Relaxed structures from a DFT study of W on Al's site in Al2O3 (R-3c)

They can include metastable forms, forms that only their symmetry keeps from distorting, and reference structures, such as a clean host or a free molecule. Many lattices were held, and may come from another functional.

A supercell with the defect (31 Al, 48 O and 1 W atoms, charge +3), relaxed in r2SCAN:
80
Lattice="-4.7539 -8.2341 0 -9.5079 0 0 -4.7539 -2.7447 -8.6536" pbc="T T T"
Al -9.562 -8.162 -8.475
Al -7.166 -4.199 -8.474
Al -11.795 -4.106 -8.475
Al -14.262 -8.234 -8.417
O -13.327 -9.616 -7.577
O -8.654 -9.594 -7.573
O -15.926 -8.35 -7.577
O -11.17 -8.372 -7.56
O -8.794 -6.753 -7.583
O -13.532 -6.732 -7.578
O -10.96 -5.475 -7.584
O -6.178 -5.486 -7.561
O -13.487 -4.176 -7.571
O -8.769 -4.237 -7.583
O -6.381 -2.69 -7.573
O -11.175 -2.605 -7.561
Al -7.164 -6.858 -6.737
Al -11.866 -6.835 -6.737
Al -9.494 -2.774 -6.737
W -4.753 -2.746 -6.707
Al -16.502 -9.546 -6.218
Al -12.003 -9.518 -6.217
Al -14.279 -5.638 -6.217
Al -9.508 -5.489 -6.248
O -14.933 -9.72 -5.393
O -10.279 -9.719 -5.39
O -7.879 -8.151 -5.43
O -12.641 -8.074 -5.394
O -15.212 -6.911 -5.393
O -10.437 -6.86 -5.416
O -12.627 -5.572 -5.428
O -7.856 -5.611 -5.416
O -10.231 -3.999 -5.417
O -5.463 -4.045 -5.395
O -12.782 -2.706 -5.394
O -8.019 -2.748 -5.429
Al -14.262 -8.234 -4.516
Al -9.498 -8.181 -4.539
Al -11.845 -4.151 -4.538
Al -7.181 -4.135 -4.539
Al -11.89 -6.864 -4.077
Al -7.126 -6.865 -4.076
Al -9.508 -2.739 -4.076
Al -4.755 -2.743 -3.892
O -10.956 -8.235 -3.253
O -6.407 -5.37 -3.253
O -11.161 -2.862 -3.252
O -6.208 -8.237 -3.234
O -13.536 -6.972 -3.233
O -8.769 -6.972 -3.245
O -11.162 -5.386 -3.245
O -8.593 -4.108 -3.245
O -3.83 -4.132 -3.245
O -6.418 -2.852 -3.243
O -8.779 -1.257 -3.234
O -4.013 -1.249 -3.243
Al -9.508 -5.489 -2.42
Al -4.766 -5.507 -2.418
Al -7.14 -1.353 -2.418
Al -2.354 -1.374 -2.417
Al -14.262 -8.234 -1.912
Al -9.489 -8.23 -1.92
Al -11.892 -4.136 -1.92
Al -7.144 -4.102 -1.92
O -7.84 -8.356 -1.069
O -12.608 -8.33 -1.058
O -10.204 -6.753 -1.088
O -5.499 -6.756 -1.058
O -12.823 -5.502 -1.07
O -8.066 -5.461 -1.087
O -10.254 -4.257 -1.088
O -5.492 -4.217 -1.098
O -3.11 -2.65 -1.097
O -7.861 -2.613 -1.07
O -10.415 -1.384 -1.057
O -5.658 -1.369 -1.098
Al -11.826 -6.843 -0.305
Al -7.177 -6.821 -0.304
Al -9.521 -2.806 -0.305
Al -4.754 -2.745 -0.244

A supercell with the defect (63 Al, 96 O and 1 W atoms, charge +3), relaxed in r2SCAN:
160
Lattice="9.5079 -5.4894 -4.3268 0 10.9788 -4.3268 9.5079 5.4894 4.3268" pbc="T T T"
W 9.508 5.49 -6.698
Al 9.498 2.598 -6.226
Al 7.009 6.944 -6.226
Al 12.017 6.926 -6.226
O 11.147 0.123 -5.414
O 8.568 1.338 -5.394
O 6.415 2.639 -5.413
O 11.139 2.66 -5.426
O 8.801 4.19 -5.391
O 13.523 4.236 -5.413
O 6.242 5.491 -5.426
O 10.987 5.526 -5.391
O 4.042 6.753 -5.414
O 8.736 6.751 -5.391
O 13.573 6.751 -5.394
O 11.142 8.317 -5.426
O 6.383 8.379 -5.394
O 8.586 9.593 -5.413
O 13.336 9.591 -5.414
Al 9.51 -0.001 -4.552
Al 4.752 8.233 -4.552
Al 14.262 8.236 -4.552
Al 7.077 4.102 -4.52
Al 11.926 4.078 -4.52
Al 9.522 8.289 -4.52
Al 9.452 -2.672 -4.155
Al 16.604 9.521 -4.155
Al 2.468 9.619 -4.155
Al 7.123 1.362 -4.077
Al 11.884 1.355 -4.082
Al 4.74 5.498 -4.082
Al 14.275 5.487 -4.077
Al 7.127 9.619 -4.077
Al 11.9 9.614 -4.082
Al 9.508 5.489 -3.875
O 10.226 -1.273 -3.251
O 5.482 1.265 -3.25
O 7.86 2.862 -3.251
O 15.18 4.115 -3.25
O 12.608 5.375 -3.251
O 0.732 6.995 -3.256
O 3.292 8.249 -3.251
O 8.057 8.23 -3.251
O 15.006 9.492 -3.251
O 7.862 11.088 -3.25
O 10.358 -4.104 -3.243
O 7.847 -2.892 -3.233
O 8.055 -0.006 -3.244
O 12.803 -0.005 -3.247
O 10.235 1.256 -3.248
O 14.988 1.256 -3.239
O 12.606 2.846 -3.244
O 3.102 2.86 -3.239
O 5.67 4.128 -3.244
O 10.433 4.102 -3.241
O 3.102 5.383 -3.247
O 7.844 5.382 -3.241
O 5.479 6.976 -3.248
O 10.247 6.984 -3.241
O 14.994 6.978 -3.244
O 12.81 8.235 -3.248
O 17.597 8.241 -3.233
O 5.476 9.496 -3.244
O 10.248 9.494 -3.243
O 0.775 9.55 -3.243
O 17.391 11.022 -3.243
O 3.08 11.119 -3.233
O 12.619 11.09 -3.247
O 10.434 12.351 -3.239
Al 11.875 -1.354 -2.41
Al 7.129 -1.349 -2.402
Al 4.754 2.75 -2.41
Al 9.502 2.722 -2.386
Al 14.258 2.742 -2.41
Al 16.62 6.848 -2.402
Al 2.398 6.861 -2.41
Al 7.115 6.878 -2.386
Al 11.908 6.867 -2.386
Al 4.776 10.969 -2.402
Al 9.513 10.976 -2.41
Al 14.251 10.961 -2.41
Al 4.773 0.003 -1.942
Al 9.504 -0.002 -1.914
Al 14.256 -0.005 -1.926
Al 2.376 4.125 -1.926
Al 7.126 4.115 -1.892
Al 11.889 4.113 -1.891
Al 16.627 4.132 -1.942
Al 4.755 8.239 -1.914
Al 9.509 8.239 -1.891
Al 14.266 8.231 -1.914
Al 7.124 12.333 -1.942
Al 11.892 12.348 -1.926
O 3.846 -1.364 -1.09
O 1.648 -0.092 -1.055
O 6.409 -0.107 -1.086
O 11.154 -0.125 -1.083
O 15.924 -0.122 -1.071
O 4.053 1.486 -1.095
O 8.781 1.481 -1.082
O 13.538 1.48 -1.077
O 18.272 1.473 -1.056
O 1.441 2.739 -1.071
O 6.212 2.748 -1.079
O 10.963 2.74 -1.078
O 15.703 2.767 -1.095
O 4.02 4.004 -1.077
O 8.784 4.009 -1.084
O 13.53 4.006 -1.079
O 18.274 4.013 -1.09
O 6.4 5.604 -1.078
O 11.153 5.602 -1.084
O 15.904 5.604 -1.086
O 3.822 6.871 -1.083
O 8.588 6.857 -1.084
O 13.342 6.864 -1.082
O 6.4 8.123 -1.082
O 11.161 8.124 -1.078
O 8.782 9.714 -1.079
O 13.547 9.722 -1.083
O 6.211 10.971 -1.086
O 10.965 10.985 -1.077
O 8.768 12.215 -1.094
O 6.404 13.819 -1.09
O 11.16 13.851 -1.071
O 8.605 15.087 -1.056
Al 2.441 1.398 -0.312
Al 16.585 1.415 -0.312
Al 9.498 13.655 -0.312
Al 7.134 1.372 -0.247
Al 11.884 1.367 -0.243
Al 4.75 5.493 -0.243
Al 9.508 5.489 -0.236
Al 14.26 5.492 -0.247
Al 7.13 9.604 -0.247
Al 11.89 9.608 -0.243
Al 9.513 2.741 0.245
Al 4.773 2.754 0.235
Al 14.244 2.756 0.235
Al 7.125 6.86 0.245
Al 11.886 6.868 0.245
Al 9.507 10.958 0.235
O 5.67 1.37 1.079
O 15.2 1.358 1.071
O 3.084 2.626 1.071
O 7.863 2.632 1.082
O 12.615 2.631 1.086
O 5.479 4.228 1.086
O 10.235 4.23 1.09
O 14.994 4.225 1.079
O 8.054 5.489 1.09
O 12.806 5.493 1.082
O 10.235 6.749 1.09
O 7.856 8.343 1.082
O 10.43 9.609 1.086
O 7.86 10.873 1.079
Al 7.13 4.113 1.89
Al 11.889 4.118 1.89
Al 9.505 8.237 1.89
Al 9.508 5.489 2.392

A supercell with the defect (31 Al, 48 O and 1 W atoms, charge +3), relaxed in HSE06:
80
Lattice="-4.7509 -8.2288 0 -9.5018 0 0 -4.7509 -2.7429 -8.6486" pbc="T T T"
Al -9.557 -8.156 -8.469
Al -7.161 -4.199 -8.469
Al -11.785 -4.103 -8.469
Al -14.252 -8.229 -8.409
O -13.317 -9.61 -7.571
O -8.653 -9.591 -7.561
O -11.164 -8.367 -7.555
O -15.916 -8.346 -7.572
O -13.524 -6.726 -7.572
O -8.789 -6.749 -7.578
O -10.953 -5.472 -7.579
O -6.173 -5.484 -7.556
O -13.479 -4.168 -7.56
O -8.763 -4.235 -7.578
O -6.372 -2.692 -7.562
O -11.167 -2.603 -7.556
Al -7.16 -6.854 -6.733
Al -11.858 -6.83 -6.733
Al -9.487 -2.773 -6.733
W -4.75 -2.744 -6.704
Al -16.49 -9.54 -6.21
Al -11.996 -9.512 -6.209
Al -14.27 -5.636 -6.209
Al -9.502 -5.486 -6.242
O -14.922 -9.714 -5.388
O -10.271 -9.718 -5.388
O -12.633 -8.069 -5.389
O -7.873 -8.145 -5.425
O -15.202 -6.907 -5.388
O -10.43 -6.856 -5.412
O -12.618 -5.57 -5.423
O -7.85 -5.607 -5.413
O -10.225 -3.996 -5.413
O -5.455 -4.039 -5.393
O -12.779 -2.704 -5.391
O -8.014 -2.746 -5.425
Al -14.252 -8.229 -4.512
Al -9.492 -8.177 -4.537
Al -11.838 -4.148 -4.537
Al -7.176 -4.132 -4.537
Al -11.882 -6.86 -4.072
Al -7.122 -6.86 -4.072
Al -9.501 -2.738 -4.072
Al -4.751 -2.741 -3.887
O -10.948 -8.23 -3.251
O -6.403 -5.366 -3.251
O -6.204 -8.231 -3.23
O -13.527 -6.968 -3.23
O -8.763 -6.968 -3.242
O -11.155 -5.383 -3.242
O -8.587 -4.105 -3.243
O -3.827 -4.13 -3.241
O -11.154 -2.861 -3.25
O -6.414 -2.851 -3.239
O -8.773 -1.256 -3.23
O -4.01 -1.248 -3.24
Al -9.501 -5.486 -2.419
Al -4.764 -5.504 -2.418
Al -7.136 -1.352 -2.417
Al -2.352 -1.374 -2.417
Al -14.252 -8.229 -1.908
Al -9.481 -8.226 -1.917
Al -11.885 -4.134 -1.917
Al -7.139 -4.098 -1.917
O -7.833 -8.351 -1.066
O -12.599 -8.324 -1.055
O -5.496 -6.752 -1.056
O -10.195 -6.75 -1.086
O -12.815 -5.499 -1.067
O -8.061 -5.456 -1.086
O -10.248 -4.256 -1.086
O -5.489 -4.215 -1.097
O -7.857 -2.611 -1.067
O -3.108 -2.649 -1.096
O -10.408 -1.384 -1.055
O -5.654 -1.369 -1.097
Al -11.816 -6.838 -0.306
Al -7.173 -6.815 -0.305
Al -9.516 -2.807 -0.306
Al -4.75 -2.743 -0.243

A supercell with the defect (31 Al, 48 O and 1 W atoms, charge +3), relaxed in PBEsol:
80
Lattice="-4.7727 -8.2666 0 -9.5455 0 0 -4.7727 -2.7555 -8.6721" pbc="T T T"
Al -9.599 -8.197 -8.488
Al -7.192 -4.214 -8.487
Al -11.843 -4.122 -8.488
Al -14.318 -8.267 -8.431
O -13.378 -9.655 -7.593
O -8.686 -9.637 -7.59
O -15.99 -8.384 -7.593
O -11.214 -8.407 -7.575
O -13.586 -6.756 -7.594
O -8.83 -6.778 -7.598
O -11.001 -5.497 -7.599
O -6.2 -5.508 -7.576
O -8.804 -4.256 -7.598
O -13.544 -4.192 -7.588
O -6.403 -2.696 -7.59
O -11.22 -2.614 -7.576
Al -11.912 -6.863 -6.754
Al -7.191 -6.886 -6.754
Al -9.532 -2.785 -6.754
W -4.771 -2.757 -6.708
Al -9.546 -5.511 -6.258
Al -16.569 -9.586 -6.229
Al -12.048 -9.557 -6.229
Al -14.335 -5.658 -6.228
O -14.989 -9.762 -5.404
O -10.319 -9.758 -5.398
O -7.911 -8.183 -5.442
O -12.69 -8.104 -5.406
O -15.275 -6.94 -5.405
O -10.481 -6.886 -5.426
O -12.675 -5.595 -5.44
O -7.886 -5.636 -5.426
O -5.485 -4.062 -5.404
O -10.27 -4.013 -5.427
O -8.05 -2.76 -5.441
O -12.833 -2.718 -5.402
Al -14.318 -8.267 -4.528
Al -9.536 -8.213 -4.55
Al -11.89 -4.168 -4.549
Al -7.21 -4.153 -4.549
Al -11.937 -6.891 -4.081
Al -7.154 -6.892 -4.081
Al -9.545 -2.75 -4.081
Al -4.774 -2.753 -3.89
O -10.996 -8.267 -3.258
O -6.434 -5.389 -3.258
O -3.843 -4.151 -3.253
O -8.626 -4.124 -3.25
O -11.205 -2.876 -3.257
O -4.027 -1.25 -3.251
O -6.231 -8.269 -3.24
O -13.59 -7.002 -3.239
O -8.803 -7.001 -3.25
O -11.207 -5.407 -3.25
O -6.447 -2.865 -3.25
O -8.815 -1.26 -3.24
Al -9.545 -5.511 -2.426
Al -4.786 -5.53 -2.425
Al -7.169 -1.358 -2.425
Al -2.362 -1.38 -2.424
Al -14.318 -8.266 -1.911
Al -9.526 -8.262 -1.919
Al -11.938 -4.153 -1.919
Al -7.173 -4.118 -1.919
O -12.656 -8.365 -1.059
O -7.869 -8.393 -1.071
O -10.243 -6.779 -1.088
O -5.52 -6.781 -1.06
O -12.877 -5.524 -1.071
O -8.1 -5.482 -1.087
O -10.293 -4.276 -1.088
O -5.513 -4.235 -1.101
O -3.122 -2.659 -1.101
O -7.891 -2.622 -1.072
O -10.458 -1.389 -1.058
O -5.682 -1.376 -1.101
Al -11.874 -6.87 -0.306
Al -7.204 -6.85 -0.305
Al -9.558 -2.816 -0.307
Al -4.772 -2.756 -0.247
